Relaxed structures: Cd3Zn2S2Te3

Films of Cd3Zn2S2Te3 with (11-20) faces were cut to different thicknesses. Each has the bulk's composition, and bare surfaces. Indices refer to the conventional cell of the ordered crystal (R3m). The in-plane lattice was held at the bulk's, and all atoms relaxed.

Cd3Zn2S2Te3 (R3m), relaxed in PBEsol:
{"group": "R3m", "cell": {"a": 4.268, "c": 52.791}, "sites": [["Cd", "3a", 0, 0, 0.4015], ["Cd", "3a", 0, 0, 0.5927], ["Cd", "3a", 0, 0, 0.8101], ["S", "3a", 0, 0, 0.2453], ["S", "3a", 0, 0, 0.8576], ["Te", "3a", 0, 0, 0.0454], ["Te", "3a", 0, 0, 0.4539], ["Te", "3a", 0, 0, 0.6459], ["Zn", "3a", 0, 0, 0.2015], ["Zn", "3a", 0, 0, 0.996]]}

Cd3Zn2S2Te3 (R3m), relaxed in r2SCAN:
{"group": "R3m", "cell": {"a": 4.309, "c": 53.245}, "sites": [["Cd", "3a", 0, 0, 0.4014], ["Cd", "3a", 0, 0, 0.5927], ["Cd", "3a", 0, 0, 0.8101], ["S", "3a", 0, 0, 0.2453], ["S", "3a", 0, 0, 0.8576], ["Te", "3a", 0, 0, 0.0454], ["Te", "3a", 0, 0, 0.4539], ["Te", "3a", 0, 0, 0.6459], ["Zn", "3a", 0, 0, 0.2018], ["Zn", "3a", 0, 0, 0.996]]}

The (11-20) surface of Cd3Zn2S2Te3 (R3m), 4.3 Å film, relaxed in HSE06:
20
Lattice="17.9627 -0.0039 0 -1.0381 7.4129 0 0 0 15.1341" pbc="T T F"
Te 15.05 3.253 6.024
Te 10.742 7.308 6
Te 0.116 6.341 6.249
S 4.545 1.887 6.561
S 7.414 4.447 6.863
Cd 14.157 0.847 7.122
Zn 17.294 3.998 7.131
Cd 2.615 7.083 7.214
Zn 6.642 2.336 7.32
Cd 9.76 5.102 7.378
Cd 10.279 1.395 7.756
Zn 6.123 6.043 7.814
Cd 3.134 3.376 7.92
Zn 17.813 0.291 8.003
Cd 13.638 4.554 8.012
S 7.933 0.741 8.271
S 4.026 5.594 8.573
Te 0.636 2.635 8.885
Te 11.261 3.602 9.134
Te 14.531 6.96 9.11

The (11-20) surface of Cd3Zn2S2Te3 (R3m), 4.3 Å film, relaxed in PBEsol:
20
Lattice="17.7683 -0.0004 0 -1.0254 7.322 0 0 0 15.1341" pbc="T T F"
Te 14.895 3.218 6.019
Te 10.632 7.216 6
Te 0.117 6.261 6.252
S 4.504 1.862 6.536
S 7.324 4.398 6.841
Cd 14.001 0.847 7.145
Zn 17.103 3.953 7.146
Cd 2.591 6.993 7.233
Zn 6.568 2.31 7.325
Cd 9.651 5.041 7.392
Cd 10.164 1.38 7.742
Zn 6.056 5.971 7.809
Cd 3.104 3.332 7.901
Zn 17.616 0.292 7.988
Cd 13.488 4.508 7.989
S 7.837 0.737 8.293
S 3.991 5.523 8.598
Te 0.63 2.6 8.882
Te 11.145 3.555 9.134
Te 14.383 6.879 9.115

The (11-20) surface of Cd3Zn2S2Te3 (R3m), 4.3 Å film, relaxed in r2SCAN:
20
Lattice="17.9215 -0.0022 0 -1.035 7.3907 0 0 0 15.1341" pbc="T T F"
Te 15.023 3.25 6.008
Te 10.733 7.267 5.989
Te 0.106 6.328 6.261
S 4.545 1.885 6.55
S 7.392 4.426 6.885
Cd 14.127 0.854 7.135
Zn 17.243 3.995 7.132
Cd 2.604 7.069 7.232
Zn 6.621 2.327 7.325
Cd 9.741 5.083 7.401
Cd 10.259 1.388 7.733
Zn 6.104 6.023 7.809
Cd 3.122 3.374 7.903
Zn 17.761 0.3 8.002
Cd 13.61 4.55 7.999
S 7.909 0.731 8.249
S 4.027 5.58 8.584
Te 0.624 2.633 8.873
Te 11.25 3.572 9.145
Te 14.506 6.945 9.126

The (11-20) surface of Cd3Zn2S2Te3 (R3m), 6.4 Å film, relaxed in HSE06:
30
Lattice="17.9627 -0.0039 0 -1.0381 7.4129 0 0 0 17.2682" pbc="T T F"
Te 11.358 0.35 6.068
Te 14.965 3.427 6.07
Te 0.139 6.377 6.3
S 4.569 1.859 6.537
Cd 13.999 0.902 6.707
S 7.194 4.556 6.708
Cd 9.573 5.231 6.824
Zn 17.376 3.942 6.866
Cd 2.775 6.949 6.938
Zn 6.703 2.345 7.148
S 7.794 0.874 8.634
Cd 10.378 1.163 8.634
Te 0.739 2.542 8.634
Cd 3.568 2.957 8.634
Te 11.189 3.871 8.634
Cd 14.045 4.226 8.634
S 4.007 5.512 8.634
Zn 6.362 5.66 8.634
Te 14.502 7.011 8.634
Zn -0.766 7.298 8.634
Zn 6.703 2.345 10.121
Cd 2.775 6.949 10.33
Zn 17.376 3.942 10.402
Cd 9.573 5.231 10.445
Cd 13.999 0.902 10.561
S 7.194 4.556 10.56
S 4.569 1.859 10.731
Te 0.139 6.377 10.969
Te 11.358 0.35 11.201
Te 14.965 3.427 11.198

The (11-20) surface of Cd3Zn2S2Te3 (R3m), 6.4 Å film, relaxed in PBEsol:
30
Lattice="17.7683 -0.0004 0 -1.0254 7.322 0 0 0 17.2682" pbc="T T F"
Te 11.225 0.353 6.079
Te 14.814 3.395 6.079
Te 0.122 6.303 6.315
S 4.522 1.85 6.533
S 7.103 4.508 6.723
Cd 13.833 0.906 6.76
Zn 17.186 3.9 6.918
Cd 9.466 5.175 6.89
Cd 2.727 6.879 6.992
Zn 6.621 2.327 7.203
S 7.711 0.836 8.634
Cd 10.275 1.113 8.634
Te 0.75 2.493 8.634
Cd 3.55 2.914 8.634
Te 11.098 3.796 8.634
Cd 13.927 4.148 8.634
S 3.978 5.439 8.634
Zn 6.308 5.62 8.634
Te 14.36 6.914 8.634
Zn -0.752 7.194 8.634
Zn 6.621 2.327 10.066
Zn 17.186 3.9 10.35
Cd 2.727 6.879 10.276
Cd 9.466 5.175 10.378
Cd 13.833 0.906 10.508
S 7.103 4.508 10.545
S 4.522 1.85 10.735
Te 0.122 6.303 10.953
Te 11.225 0.353 11.19
Te 14.814 3.395 11.189

The (11-20) surface of Cd3Zn2S2Te3 (R3m), 6.4 Å film, relaxed in r2SCAN:
30
Lattice="17.9215 -0.0022 0 -1.035 7.3907 0 0 0 17.2682" pbc="T T F"
Te 11.321 0.35 6.058
Te 14.948 3.417 6.06
Te 0.129 6.359 6.309
S 4.568 1.861 6.531
Cd 13.954 0.905 6.726
S 7.168 4.539 6.72
Zn 17.331 3.94 6.892
Cd 9.547 5.218 6.853
Cd 2.759 6.938 6.963
Zn 6.679 2.345 7.179
S 7.768 0.86 8.634
Cd 10.356 1.141 8.634
Te 0.74 2.534 8.634
Cd 3.57 2.948 8.634
Te 11.186 3.849 8.634
Cd 14.046 4.194 8.634
S 4.013 5.494 8.634
Zn 6.352 5.649 8.634
Te 14.479 6.987 8.634
Zn -0.764 7.278 8.634
Zn 6.679 2.345 10.089
Cd 2.759 6.938 10.306
Zn 17.331 3.94 10.376
Cd 9.547 5.218 10.415
Cd 13.954 0.905 10.542
S 7.168 4.539 10.549
S 4.568 1.861 10.737
Te 0.129 6.359 10.959
Te 11.321 0.35 11.21
Te 14.948 3.417 11.208

The (11-20) surface of Cd3Zn2S2Te3 (R3m), 8.5 Å film, relaxed in HSE06:
40
Lattice="17.9627 -0.0039 0 -1.0381 7.4129 0 0 0 19.4024" pbc="T T F"
Te 11.368 0.296 5.882
Te 14.991 3.412 5.902
Te 0.199 6.379 6.238
S 4.581 1.859 6.571
Cd 13.949 0.953 6.702
Zn 17.328 3.993 6.895
S 7.172 4.567 6.86
Cd 9.544 5.292 6.944
Cd 2.759 6.986 7.134
Zn 6.655 2.367 7.351
Cd 10.312 1.213 8.33
Cd 13.906 4.304 8.325
Zn -0.852 7.394 8.425
Cd 3.472 3.049 8.486
Te 14.465 7.046 8.602
S 7.783 0.88 8.729
Te 0.665 2.61 8.682
Te 11.112 3.877 8.713
Zn 6.345 5.764 8.671
S 3.992 5.556 8.788
S 4.511 1.85 10.615
Te 11.631 0.171 10.69
Zn 6.864 2.058 10.731
S 7.264 4.586 10.673
Te 0.146 6.316 10.721
Te 14.984 3.34 10.8
Cd 2.953 6.755 10.916
Zn -0.333 3.688 10.978
Cd 14.426 0.598 11.077
Cd 9.793 4.919 11.073
Zn 6.136 6.074 12.051
Cd 3.278 3.28 12.268
Zn 17.847 0.287 12.507
S 7.691 0.861 12.543
Cd 10.063 1.586 12.458
Cd 13.43 4.659 12.7
S 4.062 5.566 12.832
Te 0.718 2.672 13.165
Te 10.849 4.002 13.52
Te 14.472 7.118 13.501

The (11-20) surface of Cd3Zn2S2Te3 (R3m), 8.5 Å film, relaxed in PBEsol:
40
Lattice="17.7683 -0.0004 0 -1.0254 7.322 0 0 0 19.4024" pbc="T T F"
Te 11.247 0.289 5.896
Te 14.838 3.377 5.912
Te 0.191 6.307 6.269
S 4.535 1.848 6.583
Cd 13.784 0.963 6.771
Zn 17.129 3.957 6.949
S 7.081 4.519 6.893
Cd 9.436 5.248 7.035
Cd 2.715 6.918 7.205
Zn 6.572 2.349 7.415
Cd 10.203 1.178 8.325
Cd 13.77 4.237 8.324
Zn -0.837 7.294 8.445
Cd 3.436 3.008 8.502
Te 14.318 6.956 8.626
S 7.7 0.857 8.747
Te 0.657 2.57 8.699
Te 11.007 3.811 8.748
Zn 6.288 5.707 8.7
S 3.961 5.484 8.811
S 4.474 1.823 10.591
Te 11.52 0.15 10.654
Zn 6.8 2.046 10.703
S 7.188 4.518 10.655
Te 0.145 6.231 10.703
Te 14.831 3.295 10.776
Cd 2.924 6.669 10.901
Zn -0.324 3.633 10.957
Cd 14.282 0.576 11.078
Cd 9.69 4.839 11.077
Zn 6.059 6.01 11.987
Cd 3.228 3.257 12.198
Cd 9.949 1.587 12.367
Zn 17.642 0.296 12.453
S 7.594 0.858 12.509
Cd 13.271 4.624 12.632
S 4.022 5.509 12.819
Te 0.704 2.646 13.134
Te 10.735 3.95 13.507
Te 14.325 7.038 13.49

The (11-20) surface of Cd3Zn2S2Te3 (R3m), 8.5 Å film, relaxed in r2SCAN:
40
Lattice="17.9215 -0.0022 0 -1.035 7.3907 0 0 0 19.4024" pbc="T T F"
Te 11.338 0.292 5.868
Te 14.972 3.403 5.889
Te 0.193 6.362 6.257
S 4.583 1.859 6.563
Cd 13.905 0.962 6.726
Zn 17.278 3.993 6.917
S 7.143 4.552 6.887
Cd 9.515 5.29 6.986
Cd 2.746 6.979 7.172
Zn 6.63 2.367 7.382
Cd 10.285 1.194 8.32
Cd 13.891 4.278 8.319
Zn -0.844 7.371 8.439
Cd 3.467 3.044 8.479
Te 14.444 7.024 8.604
S 7.757 0.869 8.73
Te 0.662 2.602 8.679
Te 11.096 3.854 8.724
Zn 6.332 5.747 8.692
S 3.995 5.54 8.807
S 4.512 1.845 10.596
Te 11.614 0.159 10.678
Zn 6.849 2.051 10.71
S 7.239 4.565 10.673
Te 0.144 6.298 10.723
Te 14.961 3.328 10.798
Cd 2.95 6.74 10.924
Zn -0.327 3.676 10.963
Cd 14.409 0.583 11.083
Cd 9.767 4.89 11.083
Zn 6.112 6.062 12.02
Cd 3.264 3.284 12.23
Cd 10.032 1.594 12.416
Zn 17.796 0.297 12.486
S 7.661 0.857 12.515
Cd 13.387 4.657 12.677
S 4.065 5.554 12.839
Te 0.711 2.667 13.145
Te 10.82 3.987 13.535
Te 14.455 7.098 13.513
